Crystal record: CsTeSeO6 (Imma)

The starting structure is that of CsTe2O6 (Fd-3m), with half of the Te replaced by Se in one ordered arrangement.

Method
PBE: plane-wave DFT (GPAW), gave the structure
SevenNet-l3i5: machine-learned potential, relaxed for itself

Computing times, on virtual CPUs of a shared server
Method | k-points | One run
PBE (GPAW) | 6×6×6 | 4.9 min on 8 CPUs
r2SCAN (VASP) | 6×6×6 | not given
SevenNet-l3i5 | n/a | under 1 s on 1 CPU
One run is the wall time to compute the 18-atom cell from scratch, at fixed geometry with those k-points, plus any analysis of its bands, orbitals and charges, which differs between methods.

The density of states is a broadened average over interpolated bands, and can be 20% or more from the value at the Fermi level itself.

Properties
Property | PBE | SevenNet-l3i5
Formation energy (eV/atom) | −0.933 | −0.928
Volume per atom (Å³) | 14.82 | 14.90
Bulk modulus (GPa) | n/a | 101
Density of states within 0.4 eV of E_F (states/eV per atom) | 0.09 | n/a

It has no band gap in PBE, and the states at the Fermi level are mainly O p.

Stability
At 0 K, SevenNet-l3i5 finds it unstable, with imaginary vibration at the zone centre (down to 62i cm⁻¹).

Structure
{"space_group": "Imma (No. 74)", "abc_angstrom": [7.137, 7.313, 10.221], "angles": [90, 90, 90], "sites": [["O", "16j", 0.2, 0.5567, 0.1238], ["O", "4e", 0, 0.25, 0.6865], ["O", "4e", 0, 0.25, 0.074], ["Se", "4d", 0.25, 0.25, 0.75], ["Te", "4a", 0, 0, 0], ["Cs", "4e", 0, 0.25, 0.3799]]}